HfSi5C4Ge2 (P3m1)

HfSi5C4Ge2 was derived from SnSi5C4Ge2 (P3m1; itself made from SiC by substitution) by replacing Sn by Hf.

Structure relaxed by PBEsol in a DFT program. Relaxed separately: the machine-learned potential SevenNet-0.

Computing times, on virtual CPUs of a shared Intel Xeon (Granite Rapids) server
Method | k-points | One run
PBEsol | 11×11×2 | 1.8 min on 1 CPU
r2SCAN | 11×11×2 | 9.3 min on 1 CPU
SevenNet-0 | n/a | 1 s on 1 CPU
One run is the wall time to compute the 12-atom cell from scratch, at fixed geometry with those k-points, plus any analysis of its bands, orbitals and charges, which differs between methods.

A machine-learned potential finds that this structure, once disturbed, distorts and gains at least 24 meV per atom. The density of states is a broadened average over interpolated bands, and can be 20% or more from the value at the Fermi level itself. The formation energy's elemental references include diamond-cubic C.

data_HfSi5C4Ge2
_symmetry_space_group_name_H-M 'P3m1'
_symmetry_Int_Tables_number 156
_cell_length_a 3.272
_cell_length_b 3.272
_cell_length_c 18.04
_cell_angle_alpha 90
_cell_angle_beta 90
_cell_angle_gamma 120
loop_
_atom_site_label
_atom_site_fract_x
_atom_site_fract_y
_atom_site_fract_z
C1 0.3333 0.6667 0.8874
C2 0.3333 0.6667 0.362
C3 0.6667 0.3333 0.7498
C4 0.6667 0.3333 0.0252
Si1 0.6667 0.3333 0.8523
Si2 0 0 0.3333
Si3 0.6667 0.3333 0.129
Si4 0.3333 0.6667 0.4689
Si5 0.3333 0.6667 0.9913
Ge1 0 0 0.2004
Ge2 0 0 0.5482
Hf1 0 0 0.6983

At 0 K, SevenNet-0 finds it unstable, with imaginary vibration in a supercell of 48 atoms (down to 93i cm⁻¹). In PBEsol it is unstable against its elements.

Method | Formation energy (eV/atom) | Volume per atom (Å³) | Density of states within 0.4 eV of E_F (states/eV per atom)
PBEsol | 0.148 | 13.94 | 0.25
SevenNet-0 | 0.064 | 14.24 | n/a

It has no band gap in PBEsol, and the states at the Fermi level are mainly Si p, Ge p and Hf d. The tight-binding model GFN1-xTB has no result, as it failed a test of convergence.